Relaxed structures: V5Pt

In V5Pt, every V atom was replaced by Cr, Nb or Ta. Each began in the structure of V5Pt, and the atoms and the lattice relaxed within its symmetry.

V5Pt (Cmmm), relaxed in HSE12s:
{"group": "Cmmm", "cell": {"a": 4.377, "b": 12.162, "c": 2.97}, "sites": [["Pt", "2c", 0, 0.5, 0.5], ["V", "2a", 0, 0, 0], ["V", "4i", 0, 0.3228, 0], ["V", "4j", 0, 0.1646, 0.5]]}

Cr5Pt (Cmmm), spin-polarized, unstable to distortion according to a learned potential, relaxed in r2SCAN (doubtful):
{"group": "Cmmm", "cell": {"a": 4.222, "b": 12.644, "c": 3.117}, "sites": [["Cr", "2a", 0, 0, 0], ["Cr", "4i", 0, 0.3283, 0], ["Cr", "4j", 0, 0.1644, 0.5], ["Pt", "2c", 0, 0.5, 0.5]]}

Ta5Pt (Cmmm), relaxed in HSE12s:
{"group": "Cmmm", "cell": {"a": 4.642, "b": 13.501, "c": 3.325}, "sites": [["Pt", "2c", 0, 0.5, 0.5], ["Ta", "2a", 0, 0, 0], ["Ta", "4i", 0, 0.3327, 0], ["Ta", "4j", 0, 0.1647, 0.5]]}

Ta5Pt (Cmmm), held on the lattice of V5Pt, relaxed in r2SCAN:
{"group": "Cmmm", "cell": {"a": 4.327, "b": 12.324, "c": 3.027}, "sites": [["Pt", "2c", 0, 0.5, 0.5], ["Ta", "2a", 0, 0, 0], ["Ta", "4i", 0, 0.3311, 0], ["Ta", "4j", 0, 0.1637, 0.5]]}

Ta5Pt (Cmmm), held on the lattice of V5Pt, relaxed in PBEsol:
{"group": "Cmmm", "cell": {"a": 4.287, "b": 12.27, "c": 3.009}, "sites": [["Pt", "2c", 0, 0.5, 0.5], ["Ta", "2a", 0, 0, 0], ["Ta", "4i", 0, 0.331, 0], ["Ta", "4j", 0, 0.1637, 0.5]]}

Ta5Pt (Cmmm), held on the lattice of V5Pt, relaxed in HSE06:
{"group": "Cmmm", "cell": {"a": 4.366, "b": 12.236, "c": 2.976}, "sites": [["Pt", "2c", 0, 0.5, 0.5], ["Ta", "2a", 0, 0, 0], ["Ta", "4i", 0, 0.3308, 0], ["Ta", "4j", 0, 0.1638, 0.5]]}
